Relaxed structures: PdMoS4

In PdMoS4, every Mo atom was replaced by W or Re. Each began in the structure of PdMoS4, and the atoms and the lattice relaxed within its symmetry.

PdMoS4 (Imma), unstable to distortion according to a learned potential, relaxed in r2SCAN+rVV10 (VASP):
{"group": "Imma", "cell": {"a": 6.589, "b": 7.197, "c": 9.838}, "sites": [["Mo", "4d", 0.25, 0.25, 0.75], ["Pd", "4b", 0, 0, 0.5], ["S", "8h", 0, 0.0041, 0.7437], ["S", "8i", 0.2467, 0.25, 0.5075]]}

PdReS4 (Imma), unstable to distortion according to a learned potential, relaxed in r2SCAN+rVV10 (VASP):
{"group": "Imma", "cell": {"a": 6.392, "b": 7.128, "c": 10.153}, "sites": [["Pd", "4b", 0, 0, 0.5], ["Re", "4d", 0.25, 0.25, 0.75], ["S", "8h", 0, 0.0043, 0.7371], ["S", "8i", 0.248, 0.25, 0.9851]]}
